Relaxed structures: ScAlN2

Films of ScAlN2 with (110) faces were cut to different thicknesses. Each has the bulk's composition, and bare surfaces. Indices refer to the conventional cell of the ordered crystal (P4/mmm). On the cubic axes of the simpler crystal in which Al and Sc aren't told apart, (110) is of the type {100}. The in-plane lattice was held at the bulk's, and all atoms relaxed.

The (110) surface of ScAlN2 (P4/mmm), 4.3 Å film, relaxed in PBEsol (VASP):
8
Lattice="4.3149 0 0 0 4.2947 0 0 0 15.1473" pbc="T T F"
Sc 2.157 2.147 6.442
N 2.157 0 6.514
N 0 2.147 6.539
Al 0 0 6.676
Al 0 2.147 8.471
N 0 0 8.608
N 2.157 2.147 8.633
Sc 2.157 0 8.705

The (110) surface of ScAlN2 (P4/mmm), 6.4 Å film, relaxed in PBEsol (VASP):
12
Lattice="4.3149 0 0 0 4.2947 0 0 0 17.2945" pbc="T T F"
N 2.157 0 6.464
Sc 2.157 2.147 6.454
N 0 2.147 6.641
Al 0 0 6.695
N 0 0 8.647
Sc 2.157 0 8.647
Al 0 2.147 8.647
N 2.157 2.147 8.647
Al 0 0 10.6
N 0 2.147 10.653
N 2.157 0 10.83
Sc 2.157 2.147 10.84

The (110) surface of ScAlN2 (P4/mmm), 8.6 Å film, relaxed in PBEsol (VASP):
16
Lattice="4.3149 0 0 0 4.2947 0 0 0 19.4418" pbc="T T F"
Sc 2.157 2.147 6.444
N 2.157 0 6.472
Al 0 0 6.73
N 0 2.147 6.668
N 2.157 2.147 8.626
N 0 0 8.699
Sc 2.157 0 8.658
Al 0 2.147 8.664
N 0 2.147 10.743
Al 0 0 10.778
N 2.157 0 10.816
Sc 2.157 2.147 10.784
Al 0 2.147 12.711
N 0 0 12.774
Sc 2.157 0 12.998
N 2.157 2.147 12.97
